Relaxed structures: Sc2O2ClBr

In a sheet of Sc2O2ClBr, one Br atom in 4 was replaced by Se or Te. All runs used one cell of 24 atoms, in which the atoms and the in-plane lattice relaxed.

A sheet of Sc2O2ClBr, relaxed in HSE06:
24
Lattice="3.9498 7.0189 0 -7.8996 0 0 0 0 18.6997" pbc="T T F"
Br -5.925 0 6.527
Br -1.975 0 6.527
Br -1.975 3.509 6.527
Br 1.975 3.509 6.527
Sc -5.925 1.755 8.514
Sc -1.975 1.755 8.514
Sc -1.975 5.264 8.514
Sc 1.975 5.264 8.514
O -3.95 1.755 9.151
O 0 1.755 9.151
O -3.95 5.264 9.151
O 0 5.264 9.151
O -5.925 0 9.726
O -1.975 0 9.726
O -1.975 3.509 9.726
O 1.975 3.509 9.726
Sc -3.95 0 10.369
Sc 0 0 10.369
Sc -3.95 3.509 10.369
Sc 0 3.509 10.369
Cl -3.95 1.755 12.175
Cl 0 1.755 12.175
Cl -3.95 5.264 12.175
Cl 0 5.264 12.175

A sheet of Sc2O2ClBr, relaxed in PBEsol:
24
Lattice="3.938 6.9612 0 -7.876 0 0 0 0 18.6997" pbc="T T F"
Br -5.907 0 6.538
Br -1.969 0 6.538
Br -1.969 3.481 6.538
Br 1.969 3.481 6.538
Sc -5.907 1.74 8.516
Sc -1.969 1.74 8.516
Sc -1.969 5.221 8.516
Sc 1.969 5.221 8.516
O -3.938 1.74 9.146
O 0 1.74 9.146
O -3.938 5.221 9.146
O 0 5.221 9.146
O -5.907 0 9.729
O -1.969 0 9.729
O -1.969 3.481 9.729
O 1.969 3.481 9.729
Sc -3.938 0 10.366
Sc 0 0 10.366
Sc -3.938 3.481 10.366
Sc 0 3.481 10.366
Cl -3.938 1.74 12.165
Cl 0 1.74 12.165
Cl -3.938 5.221 12.165
Cl 0 5.221 12.165

A sheet of Sc2O2ClBr, relaxed in r2SCAN:
24
Lattice="3.9514 7.025 0 -7.9027 0 0 0 0 18.6997" pbc="T T F"
Br -5.927 0 6.525
Br -1.976 0 6.525
Br -1.976 3.512 6.525
Br 1.976 3.512 6.525
Sc -5.927 1.756 8.51
Sc -1.976 1.756 8.51
Sc -1.976 5.269 8.51
Sc 1.976 5.269 8.51
O -3.951 1.756 9.146
O 0 1.756 9.146
O -3.951 5.269 9.146
O 0 5.269 9.146
O -5.927 0 9.73
O -1.976 0 9.73
O -1.976 3.512 9.73
O 1.976 3.512 9.73
Sc -3.951 0 10.373
Sc 0 0 10.373
Sc -3.951 3.512 10.373
Sc 0 3.512 10.373
Cl -3.951 1.756 12.177
Cl 0 1.756 12.177
Cl -3.951 5.269 12.177
Cl 0 5.269 12.177

Se substituting for Br in a sheet of Sc2O2ClBr, 1 in 4, spin-polarized, relaxed in HSE06:
24
Lattice="3.9385 7.0416 0 -7.8771 0 0 0 0 18.6997" pbc="T T F"
Se -5.908 0 6.425
Br -1.969 0 6.519
Br -1.969 3.497 6.536
Br 1.969 3.544 6.536
Sc -5.908 1.754 8.51
Sc -1.969 1.766 8.527
Sc -1.969 5.288 8.51
Sc 1.969 5.275 8.527
O -3.941 1.757 9.154
O 0.003 1.757 9.154
O -3.936 5.284 9.154
O -0.003 5.284 9.154
O -5.908 0 9.734
O -1.969 0 9.726
O -1.969 3.51 9.733
O 1.969 3.531 9.733
Sc -7.875 0 10.377
Sc -3.941 0 10.377
Sc -3.939 3.521 10.375
Sc 0 3.521 10.375
Cl -3.938 1.761 12.177
Cl 0 1.761 12.177
Cl -3.939 5.28 12.177
Cl 0 5.28 12.177

Se substituting for Br in a sheet of Sc2O2ClBr, 1 in 4, spin-polarized, relaxed in PBEsol:
24
Lattice="3.9233 6.9821 0 -7.8465 0 0 0 0 18.6997" pbc="T T F"
Se -5.885 0 6.446
Br -1.962 0 6.52
Br -1.962 3.475 6.543
Br 1.962 3.508 6.543
Sc -5.885 1.733 8.513
Sc -1.962 1.755 8.526
Sc -1.962 5.249 8.513
Sc 1.962 5.227 8.526
O -3.925 1.743 9.151
O 0.002 1.743 9.151
O -3.921 5.239 9.151
O -0.002 5.239 9.151
O -5.885 0 9.743
O -1.962 0 9.722
O -1.962 3.48 9.735
O 1.962 3.502 9.735
Sc -3.923 0 10.375
Sc 0 0 10.375
Sc -3.923 3.491 10.373
Sc 0 3.491 10.373
Cl -3.92 1.746 12.169
Cl -0.003 1.746 12.169
Cl -3.926 5.236 12.169
Cl 0.003 5.236 12.169

Se substituting for Br in a sheet of Sc2O2ClBr, 1 in 4, spin-polarized, relaxed in r2SCAN:
24
Lattice="3.9376 7.0483 0 -7.8751 0 0 0 0 18.6997" pbc="T T F"
Se -5.906 0 6.427
Br -1.969 0 6.514
Br -1.969 3.5 6.534
Br 1.969 3.548 6.534
Sc -5.906 1.754 8.505
Sc -1.969 1.769 8.523
Sc -1.969 5.294 8.505
Sc 1.969 5.279 8.523
O -3.941 1.759 9.149
O 0.003 1.759 9.149
O -3.934 5.289 9.149
O -0.003 5.289 9.149
O -5.906 0 9.739
O -1.969 0 9.728
O -1.969 3.513 9.737
O 1.969 3.536 9.737
Sc -7.873 0 10.381
Sc -3.94 0 10.381
Sc -3.938 3.524 10.379
Sc 0 3.524 10.379
Cl -3.937 1.763 12.18
Cl 0 1.763 12.18
Cl -3.938 5.285 12.18
Cl 0 5.285 12.18

Te substituting for Br in a sheet of Sc2O2ClBr, 1 in 4, spin-polarized, relaxed in HSE06:
24
Lattice="3.9356 7.0762 0 -7.8712 0 0 0 0 18.6997" pbc="T T F"
Te -5.903 0 6.179
Br -1.968 0 6.54
Br -1.968 3.472 6.557
Br 1.968 3.604 6.557
Sc -5.903 1.778 8.516
Sc -1.968 1.772 8.548
Sc -1.968 5.298 8.516
Sc 1.968 5.304 8.548
O -3.94 1.769 9.169
O 0.005 1.769 9.169
O -3.931 5.307 9.169
O -0.005 5.307 9.169
O -5.903 0 9.708
O -1.968 0 9.74
O -1.968 3.525 9.747
O 1.968 3.551 9.747
Sc -7.863 0 10.378
Sc -3.944 0 10.378
Sc -3.936 3.538 10.39
Sc 0 3.538 10.39
Cl -3.945 1.765 12.183
Cl 0.009 1.765 12.183
Cl -3.926 5.311 12.183
Cl -0.009 5.311 12.183

Te substituting for Br in a sheet of Sc2O2ClBr, 1 in 4, spin-polarized, relaxed in PBEsol:
24
Lattice="3.9324 6.9617 0 -7.8648 0 0 0 0 18.6997" pbc="T T F"
Te -5.899 0 6.203
Br -1.966 0 6.53
Br -1.966 3.472 6.539
Br 1.966 3.49 6.539
Sc -5.899 1.729 8.532
Sc -1.966 1.747 8.538
Sc -1.966 5.233 8.532
Sc 1.966 5.215 8.538
O -3.93 1.741 9.166
O -0.002 1.741 9.166
O -3.935 5.221 9.166
O 0.002 5.221 9.166
O -5.899 0 9.738
O -1.966 0 9.737
O -1.966 3.474 9.745
O 1.966 3.487 9.745
Sc -3.931 0 10.382
Sc -0.001 0 10.382
Sc -3.932 3.481 10.385
Sc 0 3.481 10.385
Cl -3.935 1.738 12.183
Cl 0.002 1.738 12.183
Cl -3.93 5.223 12.183
Cl -0.002 5.223 12.183

Te substituting for Br in a sheet of Sc2O2ClBr, 1 in 4, spin-polarized, relaxed in r2SCAN:
24
Lattice="3.9362 7.0843 0 -7.8723 0 0 0 0 18.6997" pbc="T T F"
Te -5.904 0 6.176
Br -1.968 0 6.536
Br -1.968 3.474 6.554
Br 1.968 3.61 6.554
Sc -5.904 1.78 8.511
Sc -1.968 1.775 8.545
Sc -1.968 5.305 8.511
Sc 1.968 5.31 8.545
O -3.941 1.771 9.165
O 0.005 1.771 9.165
O -3.931 5.313 9.165
O -0.005 5.313 9.165
O -5.904 0 9.711
O -1.968 0 9.744
O -1.968 3.528 9.751
O 1.968 3.556 9.751
Sc -7.864 0 10.382
Sc -3.945 0 10.382
Sc -3.936 3.542 10.394
Sc 0 3.542 10.394
Cl -3.946 1.767 12.185
Cl 0.01 1.767 12.185
Cl -3.926 5.317 12.185
Cl -0.01 5.317 12.185
